SbAs3N4O4 (P1)

This crystal was derived from PNO (Cc) by replacing P by Sb, then replacing 75% of the Sb by As in an ordered pattern.

How was it computed?
We optimised the atoms and lattice with plane-wave r2SCAN in our DFT code. For comparison we relaxed it with the hybrid HSE06 (VASP) and PBEsol (our DFT code).

Computing times, on virtual CPUs of a shared AMD EPYC server
Method | k-points | One run
r2SCAN (our DFT code) | 5×5×4 | 1.7 min on 1 CPU
PBEsol (our DFT code) | 5×5×4 | 69 s on 1 CPU
r2SCAN+D4 (our DFT code) | 5×5×4 | 72 s on 1 CPU
HSE06 (VASP) | 3×3×2 | not given
One run is the wall time to compute the 12-atom cell from scratch, at fixed geometry with those k-points, plus any analysis of its bands, orbitals and charges, which differs between methods. Semilocal runs correct the energies, forces and stresses of HSE06 (VASP) for a coarse k-mesh, and a single run's time leaves them out.

Spin-orbit coupling is left out of the properties listed below, though the crystal holds Sb. The HSE06 k-mesh is coarse, which can put its gap about 0.05 eV off.

Where are the atoms?
data_SbAs3N4O4
_symmetry_space_group_name_H-M 'P1'
_symmetry_Int_Tables_number 1
_cell_length_a 5.073
_cell_length_b 5.083
_cell_length_c 7.497
_cell_angle_alpha 92.72
_cell_angle_beta 92.8
_cell_angle_gamma 90.24
loop_
_atom_site_label
_atom_site_fract_x
_atom_site_fract_y
_atom_site_fract_z
N1 0.4156 0.7011 0.8584
N2 0.8913 0.2105 0.3848
N3 0.4613 0.141 0.6176
N4 0.948 0.6314 0.1453
O1 0.7834 0.6443 0.6137
O2 0.2814 0.1632 0.1376
O3 0.8818 0.0353 0.8586
O4 0.388 0.5317 0.3847
Sb1 0.1471 0.8529 0.0006
As1 0.6411 0.3597 0.5003
As2 0.6123 0.8931 0.7345
As3 0.1056 0.3925 0.2654

What is known of its stability?
At 0 K, r2SCAN finds no imaginary vibration at the zone centre.

What does the calculation predict?
Property | r2SCAN | HSE06 | PBEsol
Band gap (eV) | 2.58 | 3.61 | 1.97
Formation energy (eV/atom) | −0.174 | −0.134 | −0.140
Volume per atom (Å³) | 16.07 | 16.41 | 16.17
Mean static permittivity | 7.4 | n/a | 8.1
Bulk modulus (GPa) | n/a | n/a | 34
Harmonic-mean electron mass (m_e) | 0.517 | 0.523 | 0.519

In r2SCAN the gap is indirect; the valence edge is mainly N p; the conduction edge is mainly N p, As s and Sb s.